Relaxed structures: CsHgF3

One point defect at a time was put into strained CsHgF3: F vacancy (site 1 of 2); H interstitial. The perfect cell has 30 atoms. Its lattice was held, and the atoms relaxed.

CsHgF3 (P4/mmm), under +2% of biaxial strain in the (001) plane, relaxed in PBE:
{"group": "P4/mmm", "cell": {"a": 4.766, "c": 4.588}, "sites": [["Cs", "1d", 0.5, 0.5, 0.5], ["F", "1b", 0, 0, 0.5], ["F", "2f", 0, 0.5, 0], ["Hg", "1a", 0, 0, 0]]}

A neutral F vacancy (site 1 of 2) in CsHgF3 (P4/mmm), under +2% of biaxial strain in the (001) plane, 30-atom cell, relaxed in PBE:
{"group": "C2/m", "cell": {"a": 13.231, "b": 9.533, "c": 10.339, "beta": 106.46}, "sites": [["Cs", "4i", 0.0865, 0, 0.3432], ["Cs", "4i", 0.0884, 0.5, 0.3472], ["Cs", "4i", 0.2428, 0, 0.0016], ["F", "2a", 0, 0, 0], ["F", "4f", 0.25, 0.25, 0.5], ["F", "4h", 0, 0.2512, 0.5], ["F", "4i", 0.1585, 0, 0.6743], ["F", "4i", 0.177, 0.5, 0.6697], ["F", "8j", 0.0822, 0.2795, 0.8387], ["F", "8j", 0.1638, 0.2684, 0.161], ["Hg", "4g", 0, 0.2479, 0], ["Hg", "8j", 0.1668, 0.2501, 0.6697]]}

A neutral H interstitial in CsHgF3 (P4/mmm), under +2% of biaxial strain in the (001) plane, 30-atom cell, spin-polarized, relaxed in PBE:
{"group": "C2/m", "cell": {"a": 13.231, "b": 9.533, "c": 10.339, "beta": 106.46}, "sites": [["Cs", "2a", 0, 0, 0], ["Cs", "2b", 0, 0.5, 0], ["Cs", "4i", 0.1688, 0, 0.6664], ["Cs", "4i", 0.1934, 0.5, 0.688], ["F", "4f", 0.25, 0.25, 0.5], ["F", "4h", 0, 0.2296, 0.5], ["F", "4i", 0.0767, 0, 0.3255], ["F", "4i", 0.0826, 0.5, 0.3282], ["F", "4i", 0.2452, 0, 0.9959], ["F", "8j", 0.0958, 0.2562, 0.8333], ["F", "8j", 0.1538, 0.2485, 0.1641], ["H", "2d", 0, 0.5, 0.5], ["Hg", "4e", 0.25, 0.25, 0], ["Hg", "8j", 0.0799, 0.2523, 0.3348]]}
